Relaxed structures from a DFT study of interstitial Cl in Nb2O5 (C2/c)

They can include metastable forms and reference structures, such as a clean host or a free molecule. Learned potentials proposed many of the starting structures, and made any amorphous part.

A periodic cell (ClNb20O50, charge +3), relaxed in HSE06:
71
Lattice="6.3972 -7.3394 0.0298 -7.8231 -2.4465 5.3619 -4.9713 -7.3394 -5.4214" pbc="T T T"
Nb -0.749 -13.715 -4.451
O 1.035 -14.11 -4.078
Nb -3.514 -6.113 -4.071
Nb -3.505 -11.129 -4.046
O -1.741 -15.021 -3.491
O -1.686 -10.2 -3.378
O 2.222 -11.954 -2.783
O -4.159 -9.517 -2.844
O -7.078 -9.97 -2.609
O -0.784 -7.62 -2.559
O -0.714 -12.779 -2.498
O -3.19 -11.889 -2.059
O 3.161 -9.407 -2.064
O -3.273 -6.985 -2.007
O -6.144 -7.722 -1.564
Cl -6.137 -6.122 -1.506
Nb -4.245 -13.409 -1.378
Nb -1.476 -10.897 -1.368
O 0.363 -10.45 -1.382
Nb -8.1 -8.692 -1.448
Nb -4.108 -8.595 -1.357
Nb -1.472 -6.071 -1.354
Nb 2.067 -6.05 -1.425
O 0.318 -5.39 -1.413
O -6.012 -12.753 -1.341
Nb 2.231 -10.916 -1.324
O 3.973 -7.016 -0.78
O -2.427 -14.347 -0.716
O -8.841 -11.878 -0.687
O -2.425 -9.377 -0.703
O -2.406 -4.501 -0.696
O -4.919 -14.939 -0.169
O -4.999 -9.963 -0.203
O 1.437 -7.579 -0.222
O 1.451 -2.738 -0.088
O -4.779 -5.04 0.02
O -7.863 -14.394 0.145
O -1.486 -11.937 0.07
O -7.881 -9.507 0.094
O -1.465 -7.015 0.142
O -1.441 -2.156 0.066
O -3.94 -12.532 0.63
O -10.362 -10.112 0.665
O -3.937 -7.639 0.692
O 2.464 -5.272 0.665
O -3.926 -2.706 0.666
Nb -8.515 -6.206 1.215
O -6.747 -11.638 1.305
Nb -8.554 -11.059 1.328
Nb -4.951 -11.017 1.276
O -0.384 -9.195 1.29
Nb 1.386 -8.549 1.275
O -6.698 -6.741 1.255
Nb -2.145 -3.666 1.336
Nb -2.174 -8.524 1.397
O -0.347 -4.312 1.366
Nb -4.881 -6.118 1.452
O -3.161 -10.095 1.948
O -9.545 -7.672 1.921
O -3.105 -5.161 2.083
O -5.671 -9.481 2.473
O 0.764 -7.063 2.559
O -5.674 -4.639 2.618
O -8.525 -5.187 2.726
O -2.152 -7.572 2.886
O -4.732 -2.119 3.349
O -4.647 -6.982 3.387
Nb -2.798 -11.109 3.89
O -1.079 -10.306 4.029
Nb -2.842 -6.043 4.095
Nb -5.746 -3.71 4.119

A periodic cell (ClNb20O50, charge +2, net moment 1 μB), relaxed in HSE06:
71
Lattice="6.3972 -7.3394 0.0298 -7.8231 -2.4465 5.3619 -4.9713 -7.3394 -5.4214" pbc="T T T"
Nb -0.71 -13.444 -4.135
Nb -3.617 -11.094 -4.123
O -5.341 -6.821 -4.128
Nb -3.571 -6.17 -4.077
O -1.718 -10.114 -3.471
O -1.728 -15.008 -3.402
O -4.23 -9.551 -2.887
O 2.178 -12.007 -2.824
O -0.742 -12.513 -2.629
O -7.144 -10.038 -2.62
O -0.739 -7.629 -2.568
O -3.225 -11.883 -2.087
O 3.144 -9.475 -2.018
O -3.241 -7.038 -2.034
Nb -1.457 -10.793 -1.72
O 0.341 -10.356 -1.488
Nb -4.231 -13.39 -1.37
O -6.032 -12.77 -1.373
Nb 2.182 -11 -1.359
Nb -4.254 -8.553 -1.417
Nb -7.826 -8.497 -1.427
O -6.039 -7.888 -1.415
Nb 2.156 -6.074 -1.371
O 0.344 -5.467 -1.365
Nb -1.446 -6.107 -1.346
O -2.413 -9.462 -0.758
O -2.424 -14.312 -0.711
O -8.81 -11.857 -0.699
O 3.942 -7.019 -0.694
O -2.464 -4.572 -0.717
O -4.907 -10.053 -0.172
O -4.915 -14.943 -0.142
O 1.459 -7.61 -0.149
O -4.934 -5.151 -0.119
O 1.444 -2.716 -0.134
O -1.414 -12.022 0.001
O -7.852 -14.389 0.084
O -7.815 -9.442 0.121
O -1.464 -7.082 0.141
O -1.484 -2.192 0.1
O -10.34 -10.129 0.627
O -3.923 -12.573 0.65
O -3.963 -7.68 0.672
O 2.43 -5.239 0.662
O -3.988 -2.775 0.661
Cl -0.646 -10.948 0.977
Nb -8.468 -10.922 1.233
O -6.734 -11.675 1.277
Nb -4.941 -11.031 1.318
O -6.776 -6.735 1.315
Nb -8.643 -6.262 1.313
O -0.409 -4.38 1.293
Nb -2.199 -3.701 1.328
Nb -2.286 -8.494 1.364
Nb 1.563 -8.505 1.363
Nb -4.981 -6.142 1.367
O -0.356 -9.078 1.494
O -3.187 -10.091 2.001
O -9.565 -7.743 1.988
O -3.141 -5.236 2.008
O -5.662 -9.528 2.518
O 0.753 -7.051 2.581
O -8.621 -5.184 2.735
O -5.557 -4.675 2.65
O -2.185 -7.583 2.857
O -4.651 -7.015 3.359
O -4.639 -2.098 3.397
Nb -2.875 -10.992 4.016
O -1.064 -10.371 4.013
Nb -2.861 -6.021 4.036
Nb -5.654 -3.594 4.095

A periodic cell (ClNb20O50, charge +1), relaxed in HSE06:
71
Lattice="6.3972 -7.3394 0.0298 -7.8231 -2.4465 5.3619 -4.9713 -7.3394 -5.4214" pbc="T T T"
Nb -0.713 -13.452 -4.115
Nb -3.579 -11.076 -4.083
O -5.335 -6.812 -4.113
Nb -3.559 -6.167 -4.081
O -1.715 -15.004 -3.393
O -1.736 -10.122 -3.401
O -4.266 -9.523 -2.893
O 2.202 -12.008 -2.826
O -0.741 -12.48 -2.64
O -7.144 -10.043 -2.625
O -0.738 -7.621 -2.576
O -3.223 -11.859 -2.053
O 3.154 -9.471 -2.016
O -3.244 -7.018 -2.044
Nb -1.436 -10.833 -1.562
O 0.39 -10.33 -1.582
Nb -4.221 -13.385 -1.355
O -6.036 -12.783 -1.384
Nb 2.174 -10.989 -1.362
Nb -7.836 -8.533 -1.395
Nb -4.266 -8.528 -1.422
O -6.06 -7.877 -1.386
Nb -1.446 -6.102 -1.353
Nb 2.15 -6.073 -1.363
O 0.341 -5.455 -1.353
O -2.485 -9.425 -0.801
O -2.454 -14.36 -0.692
O -8.822 -11.881 -0.704
O 3.946 -7.014 -0.687
O -2.448 -4.577 -0.709
O -4.93 -10.043 -0.169
O -4.933 -14.939 -0.148
O -1.409 -12.166 -0.05
O 1.466 -7.602 -0.143
O -4.951 -5.14 -0.129
O 1.46 -2.711 -0.111
O -7.845 -14.404 0.071
O -7.832 -9.492 0.116
O -1.462 -7.098 0.121
O -1.471 -2.194 0.094
O -10.34 -10.131 0.628
O -3.966 -2.774 0.646
O -3.922 -12.557 0.662
O -3.946 -7.67 0.668
O 2.439 -5.229 0.675
Cl -0.77 -10.827 0.826
O -6.746 -11.672 1.273
Nb -8.51 -10.997 1.273
Nb -4.948 -11.026 1.314
Nb -2.232 -8.545 1.344
O -6.753 -6.781 1.349
Nb -8.596 -6.258 1.311
O -0.387 -4.364 1.318
Nb -2.177 -3.702 1.319
Nb 1.568 -8.516 1.369
Nb -4.962 -6.145 1.351
O -0.297 -9.026 1.528
O -3.234 -10.075 2.024
O -9.553 -7.736 1.976
O -3.148 -5.231 2.001
O -5.69 -9.528 2.532
O 0.805 -7.002 2.583
O -5.589 -4.673 2.625
O -8.601 -5.169 2.728
O -2.196 -7.591 2.816
O -4.651 -7.015 3.359
O -4.641 -2.113 3.387
Nb -2.88 -10.987 4.009
O -1.071 -10.367 4.003
Nb -2.863 -6.039 4.025
Nb -5.661 -3.615 4.066

A periodic cell (ClNb20O50, net moment 1 μB), relaxed in HSE06:
71
Lattice="6.3972 -7.3394 0.0298 -7.8231 -2.4465 5.3619 -4.9713 -7.3394 -5.4214" pbc="T T T"
Nb -0.715 -13.542 -4.087
Nb -3.524 -11.036 -4.07
O -5.315 -6.807 -4.075
Nb -3.528 -6.153 -4.048
O -1.708 -15.058 -3.409
O -1.744 -10.12 -3.42
O -4.23 -9.551 -2.847
O 2.213 -12.061 -2.72
O -0.724 -12.487 -2.645
O -7.123 -10.095 -2.607
O -1.018 -7.618 -2.558
O -3.217 -11.93 -2.053
O 3.202 -9.507 -1.987
O -3.32 -7.009 -1.991
O -6.002 -12.862 -1.621
Nb -4.218 -13.436 -1.398
Nb -1.422 -11.003 -1.387
Nb -7.838 -8.562 -1.421
Nb -4.239 -8.54 -1.369
O -6.052 -7.936 -1.381
Nb -1.43 -6.094 -1.36
O 0.377 -5.534 -1.401
Nb 2.177 -11.007 -1.276
O 0.377 -10.377 -1.345
Nb 2.217 -6.043 -1.297
O -8.882 -11.915 -0.755
O -2.438 -14.398 -0.722
O -2.454 -9.487 -0.715
O 3.934 -7.106 -0.658
O -2.427 -4.577 -0.673
O -4.973 -10.118 -0.15
O 1.468 -7.641 -0.165
O -4.961 -14.919 -0.119
O -7.936 -14.64 -0.114
O -4.921 -5.182 -0.119
O 1.455 -2.735 -0.141
O -1.417 -12 0.076
O -7.868 -9.585 0.057
O -1.452 -7.09 0.122
O -1.423 -2.223 0.146
O -3.876 -12.575 0.625
O -10.355 -10.126 0.625
O -3.957 -7.721 0.649
O 2.44 -5.25 0.691
O -3.924 -2.81 0.671
Cl -6.741 -12.713 0.961
Nb -8.618 -10.995 1.292
O -0.34 -9.252 1.323
Nb -2.132 -8.615 1.289
Nb 1.455 -8.609 1.328
O -6.766 -6.815 1.274
Nb -8.579 -6.155 1.283
Nb -4.984 -6.21 1.336
O -0.338 -4.368 1.313
Nb -2.134 -3.758 1.345
Nb -4.853 -10.973 1.384
O -6.733 -10.884 2.035
O -3.101 -10.202 1.961
O -9.558 -7.686 1.968
O -3.161 -5.264 2.007
O -5.36 -9.292 2.509
O -5.684 -4.637 2.501
O 0.806 -7.131 2.562
O -2.208 -7.643 2.762
O -8.533 -5.204 2.785
O -4.655 -2.149 3.338
O -4.685 -6.912 3.367
O -1.069 -10.36 4.044
Nb -2.87 -6.08 3.981
Nb -5.668 -3.662 3.981
Nb -2.848 -11.042 4.052

A periodic cell (ClNb20O50, charge -1), relaxed in HSE06:
71
Lattice="6.3972 -7.3394 0.0298 -7.8231 -2.4465 5.3619 -4.9713 -7.3394 -5.4214" pbc="T T T"
Nb -0.659 -13.471 -4.154
Nb -3.6 -11.068 -4.097
O -5.283 -6.773 -4.087
Nb -3.492 -6.095 -4.077
O -1.628 -14.99 -3.387
O -1.754 -10.104 -3.347
O -4.294 -9.418 -2.936
O 2.187 -11.968 -2.808
O -0.742 -12.415 -2.72
O -7.112 -10.097 -2.632
O -0.736 -7.577 -2.589
O -3.405 -11.669 -2.204
O 3.111 -9.409 -1.953
O -3.229 -6.988 -2.039
Nb -1.544 -11.009 -1.452
O -5.924 -12.781 -1.366
O 0.311 -10.379 -1.447
Nb -7.802 -8.651 -1.354
Nb -4.251 -8.511 -1.42
Nb -1.444 -6.046 -1.376
Nb 2.173 -6.021 -1.351
Nb -4.004 -13.375 -1.251
Nb 2.1 -10.939 -1.346
O -6.045 -7.879 -1.346
O 0.364 -5.422 -1.347
O -2.481 -9.449 -0.752
O -8.778 -11.902 -0.708
O 3.979 -6.97 -0.685
O -2.448 -4.535 -0.717
O -2.141 -12.65 -0.624
O -8.991 -7.428 -0.56
O -4.928 -10.056 -0.166
O -4.998 -14.887 -0.147
O 1.534 -7.562 -0.134
O -4.893 -5.161 -0.138
O 1.484 -2.629 -0.106
O -7.796 -14.409 0.02
O -7.701 -9.647 0.105
O -1.502 -7.064 0.083
O -1.469 -2.124 0.134
O -10.288 -10.067 0.613
O -3.965 -2.771 0.645
O -3.939 -7.678 0.673
O 2.442 -5.183 0.651
O -4.032 -12.554 0.829
Cl -0.899 -11.171 0.904
O -0.4 -4.343 1.217
Nb -8.538 -11.062 1.327
Nb -2.134 -8.602 1.316
O -6.765 -6.72 1.288
Nb -4.921 -6.172 1.338
Nb -8.567 -6.106 1.281
Nb -2.195 -3.69 1.267
O -6.762 -11.716 1.375
Nb -4.997 -10.978 1.36
Nb 1.582 -8.477 1.39
O -0.242 -8.799 1.48
O -3.234 -10.063 2.05
O -9.534 -7.647 1.989
O -3.121 -5.236 1.987
O -5.71 -9.482 2.533
O 0.995 -6.916 2.648
O -5.547 -4.701 2.642
O -2.188 -7.575 2.764
O -8.649 -5.23 2.866
O -4.641 -7.008 3.34
O -4.608 -2.155 3.321
Nb -2.862 -10.988 3.997
O -1.054 -10.353 3.969
Nb -2.722 -6.013 3.999
Nb -5.636 -3.633 4.06

A periodic cell (ClNb20O50, charge +5), relaxed in DD-RSH-CAM:
71
Lattice="6.3972 -7.3394 0.0298 -7.8231 -2.4465 5.3619 -4.9713 -7.3394 -5.4214" pbc="T T T"
Cl -4.741 -8.978 -4.578
Nb -0.67 -13.443 -4.041
O -5.305 -6.657 -3.924
Nb -3.479 -6.028 -3.946
Nb -3.501 -11.447 -3.763
O -1.689 -14.975 -3.388
O -1.924 -10.112 -3.343
O -4.543 -9.43 -3.182
O 2.217 -11.893 -2.753
O -0.86 -12.395 -2.617
O -7.18 -10.072 -2.584
O -0.806 -7.585 -2.605
O -3.352 -11.862 -1.964
O 3.218 -9.391 -2.013
O -3.261 -7.006 -2.019
Nb -1.373 -10.882 -1.352
Nb -7.805 -8.516 -1.354
O -5.994 -7.915 -1.351
Nb 2.194 -6.12 -1.421
Nb -1.379 -5.975 -1.416
O 0.396 -5.466 -1.398
Nb -4.321 -13.554 -1.28
O -6.09 -12.842 -1.342
Nb 2.225 -10.904 -1.278
O 0.392 -10.306 -1.299
Nb -4.206 -8.32 -1.025
O -2.471 -14.357 -0.685
O -9.029 -11.926 -0.714
O -2.452 -9.379 -0.689
O 4 -7.007 -0.698
O -2.365 -4.472 -0.668
O -4.943 -10.063 -0.21
O 1.517 -7.6 -0.182
O -4.983 -14.988 -0.148
O -4.885 -5.054 -0.07
O -7.926 -14.423 0.085
O -1.497 -11.913 0.095
O -7.942 -9.544 0.065
O -1.448 -6.987 0.097
O 1.14 -2.596 0.112
O -1.139 -2.006 0.409
O -10.422 -10.095 0.639
O -3.998 -7.596 0.645
O 2.403 -5.279 0.634
O -4 -12.561 0.661
O -3.772 -2.701 0.656
O -6.867 -11.672 1.239
Nb -5.115 -11.074 1.234
Nb -8.581 -6.045 1.247
Nb -8.683 -11.036 1.316
Nb 1.584 -8.487 1.33
Nb -1.935 -8.431 1.259
O -6.797 -6.725 1.267
O -0.244 -9.14 1.382
Nb -5.091 -6.001 1.412
O -0.342 -4.389 1.388
Nb -2.216 -3.795 1.424
O -3.061 -10.031 1.943
O -9.566 -7.641 2.001
O -3.192 -5.221 2.08
O -5.596 -9.554 2.469
O 0.802 -6.99 2.55
O -5.7 -4.565 2.57
O -2.171 -7.552 2.783
O -8.578 -5.139 2.773
O -4.689 -7.012 3.323
O -4.654 -2.046 3.324
Nb -2.893 -10.749 3.617
Nb -2.906 -6.103 4.034
Nb -5.567 -3.484 3.996
O -1.086 -10.391 4.05

A periodic cell (ClNb20O50, charge +4, net moment 1 μB), relaxed in DD-RSH-CAM:
71
Lattice="6.3972 -7.3394 0.0298 -7.8231 -2.4465 5.3619 -4.9713 -7.3394 -5.4214" pbc="T T T"
Nb -0.763 -13.599 -4.24
Nb -3.653 -11.12 -4.075
Nb -3.565 -6.136 -4.056
O 1.011 -14.094 -4.027
O -1.729 -15.015 -3.387
O -1.691 -10.057 -3.439
O 2.158 -11.971 -2.759
O -4.184 -9.588 -2.826
O -0.803 -12.372 -2.711
O -7.202 -10.103 -2.641
O -0.787 -7.614 -2.555
O -3.19 -11.856 -2.063
O 3.164 -9.446 -2.051
O -3.276 -7.035 -2.011
Nb -1.473 -10.631 -1.695
Nb -7.889 -8.582 -1.48
O -6.06 -8.017 -1.489
Nb -4.132 -13.402 -1.35
Nb 2.219 -10.878 -1.369
O 0.325 -10.344 -1.362
Nb -4.278 -8.58 -1.378
O -5.949 -12.767 -1.281
Nb -1.554 -6.159 -1.319
O 0.261 -5.518 -1.322
Nb 1.969 -6.253 -1.207
Cl -6.499 -5.661 -0.792
O -2.385 -14.348 -0.703
O -8.82 -11.87 -0.687
O -2.431 -9.436 -0.65
O -2.606 -4.61 -0.662
O 3.943 -7.026 -0.613
O -5.157 -5.274 -0.201
O -4.883 -14.887 -0.078
O -1.161 -12.093 -0.11
O -4.897 -10.027 -0.126
O 1.417 -7.696 -0.075
O 1.449 -2.729 -0.085
O -7.859 -14.407 0.09
O -7.822 -9.453 0.099
O -1.544 -2.236 0.08
O -1.529 -7.091 0.173
O -10.344 -10.065 0.647
O -3.779 -12.499 0.668
O -4.017 -7.664 0.735
O 2.39 -5.266 0.687
O -4.046 -2.85 0.67
Nb -8.472 -10.875 1.228
O -6.724 -11.616 1.314
O -0.436 -4.369 1.296
Nb -2.256 -3.743 1.311
Nb -4.931 -10.993 1.353
O -0.406 -9.219 1.415
Nb -2.209 -8.553 1.414
O -6.755 -6.728 1.445
Nb -8.65 -6.215 1.402
Nb 1.358 -8.686 1.461
Nb -4.945 -6.379 1.789
O -9.588 -7.672 2.046
O -3.163 -10.092 2.063
O -3.232 -5.265 2.065
O -5.658 -9.548 2.595
O 0.777 -7.08 2.629
O -5.656 -4.626 2.604
O -8.567 -5.143 2.797
O -2.218 -7.545 2.864
O -4.67 -2.123 3.355
O -4.756 -7.078 3.467
Nb -2.808 -10.993 4.041
Nb -2.733 -6.017 4.11
Nb -5.666 -3.706 4.112
O -7.461 -3.018 4.102

A periodic cell (ClNb20O50, charge +3), relaxed in DD-RSH-CAM:
71
Lattice="6.3972 -7.3394 0.0298 -7.8231 -2.4465 5.3619 -4.9713 -7.3394 -5.4214" pbc="T T T"
Nb -0.748 -13.705 -4.45
O 1.035 -14.077 -4.088
Nb -3.51 -6.106 -4.068
Nb -3.501 -11.122 -4.035
O -1.743 -15.013 -3.496
O -1.682 -10.191 -3.368
O 2.236 -11.967 -2.764
O -4.147 -9.525 -2.819
O -7.101 -9.961 -2.631
O -0.797 -7.61 -2.584
O -0.711 -12.801 -2.491
O -3.183 -11.899 -2.065
O 3.158 -9.425 -2.069
O -3.269 -6.998 -2.015
O -6.147 -7.724 -1.581
Nb -8.11 -8.692 -1.459
Cl -6.139 -6.134 -1.505
Nb -4.242 -13.413 -1.37
Nb -1.476 -10.904 -1.372
O 0.362 -10.488 -1.382
Nb -1.476 -6.076 -1.364
Nb 2.07 -6.052 -1.416
O 0.318 -5.425 -1.412
O -6.013 -12.791 -1.344
Nb 2.233 -10.93 -1.318
Nb -4.094 -8.599 -1.347
O 3.974 -7.026 -0.762
O -2.432 -14.355 -0.709
O -8.838 -11.89 -0.68
O -2.423 -9.389 -0.699
O -2.41 -4.514 -0.691
O -4.982 -9.949 -0.181
O 1.451 -7.568 -0.202
O -4.906 -14.929 -0.15
O 1.474 -2.73 -0.064
O -4.773 -5.04 0.032
O -1.46 -2.17 0.044
O -7.879 -14.403 0.117
O -1.501 -11.945 0.051
O -7.894 -9.514 0.066
O -1.482 -7.024 0.116
O -3.945 -12.517 0.623
O -10.361 -10.1 0.656
O -3.937 -7.627 0.689
O 2.466 -5.261 0.668
O -3.932 -2.699 0.659
Nb -8.52 -6.196 1.21
O -6.746 -11.597 1.302
Nb -8.557 -11.052 1.318
Nb -4.948 -11.006 1.285
O -0.384 -9.153 1.292
Nb 1.392 -8.54 1.278
O -6.703 -6.707 1.263
Nb -2.148 -3.659 1.329
Nb -2.179 -8.516 1.389
O -0.346 -4.274 1.369
Nb -4.883 -6.108 1.453
O -9.544 -7.66 1.922
O -3.161 -10.083 1.957
O -3.105 -5.151 2.083
O -5.654 -9.489 2.501
O 0.782 -7.071 2.582
O -5.655 -4.648 2.639
O -8.546 -5.179 2.708
O -2.167 -7.563 2.864
O -4.731 -2.128 3.348
O -4.65 -6.991 3.379
Nb -2.807 -11.115 3.886
O -1.078 -10.355 4.031
Nb -2.847 -6.048 4.082
Nb -5.74 -3.717 4.127

A periodic cell (ClNb20O50, charge +2, net moment 1 μB), relaxed in DD-RSH-CAM:
71
Lattice="6.3972 -7.3394 0.0298 -7.8231 -2.4465 5.3619 -4.9713 -7.3394 -5.4214" pbc="T T T"
Nb -0.709 -13.436 -4.151
Nb -3.612 -11.093 -4.116
O -5.335 -6.78 -4.129
Nb -3.561 -6.163 -4.068
O -1.713 -10.107 -3.459
O -1.728 -15.003 -3.404
O -4.218 -9.56 -2.87
O 2.19 -12.012 -2.805
O -0.761 -12.504 -2.657
O -7.158 -10.031 -2.644
O -0.757 -7.618 -2.594
O -3.222 -11.895 -2.089
O 3.138 -9.488 -2.02
O -3.245 -7.046 -2.045
Nb -1.461 -10.804 -1.717
O 0.329 -10.397 -1.464
Nb -4.227 -13.402 -1.365
O -6.033 -12.814 -1.375
Nb 2.184 -11.009 -1.35
Nb -4.249 -8.56 -1.417
Nb -7.832 -8.509 -1.428
O -6.042 -7.931 -1.417
Nb -1.448 -6.114 -1.354
Nb 2.158 -6.083 -1.366
O 0.343 -5.505 -1.36
O -2.42 -9.469 -0.77
O -2.418 -14.318 -0.704
O -8.803 -11.87 -0.691
O 3.942 -7.03 -0.689
O -2.464 -4.583 -0.715
O -4.893 -10.044 -0.152
O -4.895 -14.933 -0.118
O 1.477 -7.606 -0.13
O -4.92 -5.14 -0.096
O 1.463 -2.709 -0.109
O -1.406 -11.979 0.01
O -7.868 -14.402 0.055
O -7.831 -9.454 0.102
O -1.483 -7.095 0.115
O -1.493 -2.202 0.078
O -3.915 -12.56 0.638
O -10.34 -10.119 0.618
O -3.965 -7.667 0.673
O 2.428 -5.23 0.654
O -3.975 -2.766 0.654
Cl -0.668 -10.921 1.018
Nb -8.474 -10.924 1.227
O -6.732 -11.637 1.281
Nb -4.934 -11.023 1.323
Nb -2.308 -8.491 1.346
O -6.781 -6.696 1.316
Nb -8.646 -6.25 1.302
O -0.405 -4.348 1.292
Nb -2.199 -3.698 1.318
Nb 1.588 -8.503 1.367
Nb -4.986 -6.125 1.377
O -0.357 -9.044 1.484
O -3.204 -10.079 2.012
O -9.558 -7.725 1.991
O -3.139 -5.225 2.015
O -5.657 -9.538 2.538
O 0.77 -7.07 2.602
O -8.642 -5.173 2.714
O -5.542 -4.686 2.676
O -2.198 -7.576 2.823
O -4.653 -7.03 3.35
O -4.637 -2.112 3.394
Nb -2.877 -11.002 4.008
O -1.064 -10.408 4.011
Nb -2.866 -6.026 4.02
Nb -5.652 -3.605 4.101

A periodic cell (ClNb20O50, charge +1), relaxed in DD-RSH-CAM:
71
Lattice="6.3972 -7.3394 0.0298 -7.8231 -2.4465 5.3619 -4.9713 -7.3394 -5.4214" pbc="T T T"
Nb -0.73 -13.457 -4.118
Nb -3.594 -11.073 -4.081
O -5.34 -6.775 -4.115
Nb -3.561 -6.167 -4.073
O -1.72 -14.995 -3.382
O -1.723 -10.109 -3.395
O -4.249 -9.528 -2.875
O 2.22 -12.016 -2.806
O -0.762 -12.483 -2.653
O -7.16 -10.035 -2.646
O -0.757 -7.613 -2.602
O -3.226 -11.859 -2.066
O -3.251 -7.031 -2.052
O 3.155 -9.485 -2.016
Nb -1.435 -10.82 -1.611
O 0.389 -10.373 -1.581
O -6.04 -12.815 -1.373
Nb 2.182 -11.001 -1.356
Nb -7.842 -8.521 -1.417
Nb -4.253 -8.539 -1.412
O -6.059 -7.921 -1.389
Nb -1.448 -6.109 -1.362
Nb 2.153 -6.085 -1.351
O 0.34 -5.493 -1.355
Nb -4.22 -13.38 -1.34
O -2.478 -9.441 -0.811
O -2.441 -14.352 -0.678
O -8.817 -11.889 -0.696
O 3.947 -7.027 -0.682
O -2.447 -4.588 -0.709
O -4.91 -14.926 -0.118
O -1.422 -12.158 -0.057
O -4.909 -10.038 -0.148
O 1.487 -7.583 -0.113
O -4.931 -5.141 -0.108
O 1.476 -2.7 -0.091
O -7.869 -14.412 0.057
O -7.847 -9.489 0.088
O -1.488 -7.106 0.098
O -1.481 -2.2 0.074
O -10.345 -10.118 0.617
O -3.965 -2.768 0.644
O -3.914 -12.548 0.661
O -3.939 -7.663 0.675
O 2.431 -5.216 0.673
Cl -0.79 -10.898 0.798
Nb -8.496 -10.968 1.247
O -6.739 -11.624 1.279
Nb -4.929 -11.013 1.325
Nb -2.214 -8.535 1.348
O -6.756 -6.746 1.345
Nb -8.603 -6.267 1.314
O -0.394 -4.326 1.309
Nb -2.2 -3.691 1.313
Nb 1.534 -8.52 1.38
Nb -4.956 -6.145 1.36
O -0.3 -8.953 1.502
O -3.229 -10.07 2.027
O -9.551 -7.733 1.989
O -3.146 -5.223 2.009
O -5.672 -9.537 2.556
O 0.829 -7.006 2.621
O -5.575 -4.681 2.64
O -8.613 -5.167 2.708
O -2.199 -7.586 2.808
O -4.652 -7.027 3.356
O -4.645 -2.121 3.383
Nb -2.884 -10.996 4.003
O -1.07 -10.402 4
Nb -2.869 -6.048 4.026
Nb -5.662 -3.626 4.07

A periodic cell (ClNb20O50, net moment 1 μB), relaxed in DD-RSH-CAM:
71
Lattice="6.3972 -7.3394 0.0298 -7.8231 -2.4465 5.3619 -4.9713 -7.3394 -5.4214" pbc="T T T"
Nb -0.721 -13.533 -4.095
Nb -3.521 -11.029 -4.062
O -5.315 -6.764 -4.075
Nb -3.524 -6.141 -4.037
O -1.704 -15.048 -3.403
O -1.75 -10.109 -3.412
O -4.219 -9.561 -2.825
O -0.741 -12.479 -2.665
O 2.23 -12.065 -2.703
O -7.141 -10.085 -2.632
O -1.013 -7.601 -2.581
O -3.22 -11.939 -2.056
O 3.197 -9.51 -1.985
O -3.319 -7.026 -2
O -5.996 -12.91 -1.618
Nb -4.212 -13.445 -1.39
Nb -1.426 -11.01 -1.397
Nb -7.844 -8.57 -1.427
Nb -4.234 -8.545 -1.363
O -6.053 -7.977 -1.377
Nb -1.432 -6.095 -1.369
O 0.378 -5.56 -1.389
Nb 2.178 -11.012 -1.273
O 0.377 -10.412 -1.347
Nb 2.224 -6.044 -1.285
O -8.89 -11.929 -0.762
O -2.43 -14.41 -0.716
O -2.452 -9.499 -0.708
O -2.421 -4.585 -0.671
O 3.941 -7.112 -0.65
O -4.936 -14.92 -0.1
O -7.952 -14.644 -0.132
O -4.956 -10.11 -0.128
O 1.487 -7.626 -0.134
O -4.902 -5.171 -0.101
O 1.463 -2.725 -0.119
O -7.885 -9.601 0.034
O -1.429 -12.006 0.054
O -1.471 -7.096 0.098
O -1.435 -2.23 0.123
O -3.87 -12.568 0.621
O -10.354 -10.12 0.626
O -3.961 -7.711 0.643
O 2.439 -5.236 0.689
O -3.927 -2.799 0.663
Cl -6.739 -12.727 0.956
Nb -8.63 -10.994 1.285
O -0.341 -9.211 1.321
Nb -2.134 -8.607 1.28
Nb 1.46 -8.602 1.34
O -6.763 -6.775 1.278
Nb -4.98 -6.204 1.34
Nb -8.586 -6.148 1.277
O -0.341 -4.332 1.321
Nb -2.14 -3.749 1.333
Nb -4.855 -10.97 1.393
O -6.744 -10.862 2.016
O -3.107 -10.19 1.961
O -9.554 -7.676 1.973
O -3.156 -5.254 2.012
O -5.352 -9.309 2.547
O -5.67 -4.643 2.517
O 0.824 -7.137 2.583
O -2.225 -7.637 2.74
O -8.553 -5.192 2.763
O -4.658 -2.16 3.333
O -4.682 -6.923 3.354
Nb -2.852 -11.045 4.046
Nb -2.872 -6.089 3.979
Nb -5.663 -3.671 3.985
O -7.466 -3.061 4.013
